Monoclinic GaBiTa2O8 from first principles

GaBiTa2O8 was modelled from InTaO4 (C2/m) by replacing 50% of the In by Fe in an ordered pattern, then replacing Fe by Ga, then replacing In by Bi.

How was it computed?
VASP relaxed the cell in HSE06, with PBE PAW potentials (O, Ga_d, Ta_pv, Bi_d), a 520 eV cutoff, Gaussian smearing of 0.02 eV, 25% exact exchange screened at 0.2 1/Å, and energies, forces and stresses corrected to twice the k-points along each axis by r2SCAN's change. A copy was also relaxed with r2SCAN (VASP).

Computing times, on virtual CPUs of a shared Intel Xeon server
Method | k-points | One run
HSE06 (VASP) | 3×3×2 | 9.9 min on 16 CPUs
r2SCAN (VASP) | 7×7×4 | 3.5 min on 6 CPUs
mBJ (VASP) | 7×7×4 | 4.1 min on 4 CPUs
TASK (VASP) | 7×7×4 | 3.4 min on 4 CPUs
HSE06+BSE (VASP) | 6×6×4 | 26 min on 16 CPUs
One run is the wall time to compute the 12-atom cell from scratch, at fixed geometry with those k-points, plus any analysis of its bands, orbitals and charges, which differs between methods. Semilocal runs correct the energies, forces and stresses of HSE06 (VASP) for a coarse k-mesh, and a single run's time leaves them out. The time of a method with +BSE in its name includes its semilocal bands and screening, but not the run whose gap it borrows.

An atom moved by 1.2 Å as the cell relaxed, so its bonds may not be those that it was built with. The cell's proportions changed by 36% as it relaxed. Spin-orbit coupling is left out of the properties listed below, though the crystal holds Bi. The HSE06 k-mesh is coarse, which can put its gap about 0.1 eV off.

What does the calculation predict?
Property | Method and value
Band gap (eV) | HSE06 gives 3.94, r2SCAN gives 3.08
Formation energy (eV/atom) | HSE06 gives −2.376, r2SCAN gives −2.521
Volume per atom (Å³) | HSE06 gives 12.53, r2SCAN gives 12.62
Harmonic-mean hole mass (m_e) | r2SCAN gives 1.42

In HSE06 the gap is indirect. The machine-learned potential MACE-MPA-0 has no result, as it relaxes the crystal to another structure. Excitons were added by the Bethe-Salpeter equation (HSE06+BSE, in VASP), on r2SCAN bands moved rigidly to the gap of HSE06. In tests, such excitons' binding energies lay 10 to 90% above those of published calculations. The ions are held still. In a polar crystal their screening weakens the real binding, at times severalfold if it is well under 1 eV. The equation's k-mesh and limited bands can put its refractive index 5% off, or 10% near the absorption edge. HSE06's gap is often 1 to 3 eV too narrow in a wide-gap crystal, and about 1 eV in a thin film, which puts the excitons too low by as much, and an index up to 15% too high. In HSE06+BSE, the lowest direct exciton's binding energy is 0.48 eV and the mean refractive index at 589 nm is 2.39. The binding energy counts from the smallest direct gap, and that exciton is dark or weak.

Where are the atoms?
The crystal is monoclinic (Cm). Its primitive cell in POSCAR format:
GaBiTa2O8
1.0
6.2806 -1.9158 0.9722
6.2806 1.9158 0.9722
-1.0212 0 6.0918
O Ga Bi Ta
8 1 1 2
Direct
0.0624 0.0624 0.3942
0.9125 0.9125 0.6106
0.1714 0.1714 0.9891
0.964 0.964 0.9929
0.2214 0.2214 0.6128
0.7551 0.7551 0.2763
0.3854 0.3854 0.2665
0.5814 0.5814 0.728
0.205 0.205 0.2929
0.7655 0.7655 0.8125
0.059 0.059 0.7385
0.9168 0.9168 0.2858